Relaxed structures: Si3N4

Biaxial strain was applied to Si3N4 in the (0001) plane. Positive strain is tensile. The atoms and the rest of the lattice relaxed, so that the only stress is the imposed one.

Si3N4 (P31c), +0.5% biaxial strain in the (0001) plane, relaxed in PBEsol (VASP):
{"group": "P31c", "cell": {"a": 7.813, "c": 5.619}, "sites": [["N", "2a", 0, 0, 0.0104], ["N", "2b", "1/3", "2/3", 0.3596], ["N", "6c", 0.0052, 0.3195, 0.2654], ["N", "6c", 0.0452, 0.6557, 0.0308], ["Si", "6c", 0.083, 0.5705, 0.3039], ["Si", "6c", 0.0865, 0.2533, 0.0112]]}

Si3N4 (P31c), +1% biaxial strain in the (0001) plane, relaxed in PBEsol (VASP):
{"group": "P31c", "cell": {"a": 7.851, "c": 5.603}, "sites": [["N", "2a", 0, 0, 0.4895], ["N", "2b", "1/3", "2/3", 0.1411], ["N", "6c", 0.0063, 0.3199, 0.234], ["N", "6c", 0.0453, 0.6557, 0.4696], ["Si", "6c", 0.0835, 0.5703, 0.196], ["Si", "6c", 0.0871, 0.2532, 0.4889]]}

Si3N4 (P31c), +1.5% biaxial strain in the (0001) plane, relaxed in PBEsol (VASP):
{"group": "P31c", "cell": {"a": 7.89, "c": 5.589}, "sites": [["N", "2a", 0, 0, 0.4895], ["N", "2b", "1/3", "2/3", 0.1417], ["N", "6c", 0.0074, 0.3203, 0.2335], ["N", "6c", 0.0454, 0.6556, 0.47], ["Si", "6c", 0.084, 0.5702, 0.1959], ["Si", "6c", 0.0876, 0.253, 0.489]]}

Si3N4 (P31c), +1.5% biaxial strain in the (0001) plane, other dimensions held, relaxed in PBEsol (VASP):
{"group": "P31c", "cell": {"a": 7.89, "c": 5.635}, "sites": [["N", "2a", 0, 0, 0.4887], ["N", "2b", "1/3", "2/3", 0.1436], ["N", "6c", 0.0075, 0.32, 0.2329], ["N", "6c", 0.0453, 0.6554, 0.4701], ["Si", "6c", 0.0836, 0.5703, 0.1966], ["Si", "6c", 0.0872, 0.2531, 0.4883]]}
